Relaxed structures: Hf2NbVN4

The V and Nb atoms of Hf2NbVN4 were arranged in different patterns on the sites that they share. All patterns used one cell of 16 atoms with 4 of these sites, and the atoms and the lattice relaxed.

Hf2NbVN4 (P-1), P-1 order with 80% unlike pairs, relaxed in PBEsol (VASP):
{"group": "P-1", "cell": {"a": 5.347, "b": 6.198, "c": 6.269, "alpha": 60.37, "beta": 72.74, "gamma": 73.02}, "sites": [["Hf", "2i", 0.2578, 0.8823, 0.8595], ["Hf", "2i", 0.2585, 0.3751, 0.8662], ["N", "1d", 0.5, 0, 0], ["N", "1e", 0.5, 0.5, 0], ["N", "1f", 0.5, 0, 0.5], ["N", "1h", 0.5, 0.5, 0.5], ["N", "2i", 0.0021, 0.2467, 0.2495], ["N", "2i", 0.0036, 0.758, 0.2359], ["Nb", "2i", 0.2237, 0.3796, 0.3878], ["V", "2i", 0.1987, 0.8753, 0.3879]]}

Hf2NbVN4 (P-1), P-1 order with 60% unlike pairs, relaxed in r2SCAN (our DFT code):
{"group": "P-1", "cell": {"a": 5.376, "b": 6.232, "c": 6.338, "alpha": 60.6, "beta": 72.7, "gamma": 73.32}, "sites": [["Hf", "2i", 0.2607, 0.1327, 0.8563], ["Hf", "2i", 0.2621, 0.6275, 0.8629], ["N", "2i", 0.0013, 0.0081, 0.2313], ["N", "2i", 0.0015, 0.5042, 0.2457], ["N", "2i", 0.498, 0.7492, 0.0029], ["N", "2i", 0.4999, 0.2585, 0.4973], ["Nb", "2i", 0.2151, 0.1212, 0.3896], ["V", "2i", 0.1948, 0.6394, 0.3899]]}

Hf2NbVN4 (P-1), P-1 order with 60% unlike pairs, relaxed in PBEsol (VASP):
{"group": "P-1", "cell": {"a": 5.331, "b": 6.19, "c": 6.264, "alpha": 60.4, "beta": 72.9, "gamma": 73.25}, "sites": [["Hf", "2i", 0.2579, 0.1317, 0.8596], ["Hf", "2i", 0.2582, 0.6274, 0.8649], ["N", "2i", 0.0028, 0.5028, 0.2491], ["N", "2i", 0.0047, 0.0033, 0.2368], ["N", "2i", 0.4962, 0.7484, 0.0048], ["N", "2i", 0.4999, 0.7368, 0.5027], ["Nb", "2i", 0.2242, 0.1222, 0.3871], ["V", "2i", 0.2019, 0.6355, 0.3892]]}
